Trigonal Sr10As5ClBr4 from first principles

Sr10As5ClBr4 was derived from Ba10N5ClBr4 (R-3m) by replacing N by As, then replacing Ba by Sr.

How was it computed?
Structure relaxed by PBEsol in the program VASP. Also run on that structure: TPSS (VASP). Relaxed separately: the machine-learned potential PET-OMat-S.

Computing times, on virtual CPUs of a shared server
Method | k-points | One run
PBEsol (VASP) | 5×5×5 | 4 min on 8 CPUs
TPSS (VASP) | 5×5×5 | 46 min on 8 CPUs
PET-OMat-S | n/a | under 1 s on 1 CPU
One run is the wall time to compute the 20-atom cell from scratch, at fixed geometry with those k-points, plus any analysis of its bands, orbitals and charges, which differs between methods.

The formation energy's elemental references include the Br2 molecule.

Where are the atoms?
The crystal is trigonal (R-3m). Its primitive cell in extended XYZ format, in Å:
20
Lattice="2.2476 3.893 0 -4.4952 0 0 2.2476 -1.2977 36.1892" pbc="T T T"
As 0 2.595 3.477
As 2.248 1.298 18.095
As 0 0 10.785
As 0 0 32.712
As 0 2.595 25.404
Cl 0 0 0
Br 2.248 1.298 29.058
Br 0 0 21.75
Br 0 2.595 14.44
Br -2.248 1.298 7.131
Sr -2.248 1.298 1.904
Sr 0 0 16.522
Sr 0 2.595 9.213
Sr 0 2.595 31.14
Sr 2.248 1.298 23.831
Sr 0 0 5.049
Sr 0 2.595 19.668
Sr -2.248 1.298 12.358
Sr 2.248 1.298 34.286
Sr 0 0 26.976

What is known of its stability?
At 0 K, PET-OMat-S finds no imaginary vibration in a supercell of 80 atoms.

What does the calculation predict?
Property | Method and value
Band gap (eV) | PBEsol gives 1.27, TPSS gives 1.38
Formation energy (eV/atom) | PBEsol gives −1.653, PET-OMat-S gives −1.660
Volume per atom (Å³) | PBEsol gives 31.67, PET-OMat-S gives 33.56
Bulk modulus (GPa) | PET-OMat-S gives 26

In PBEsol the gap is nearly direct; the valence edge is mainly As p and Sr d; the conduction edge is mainly Sr d.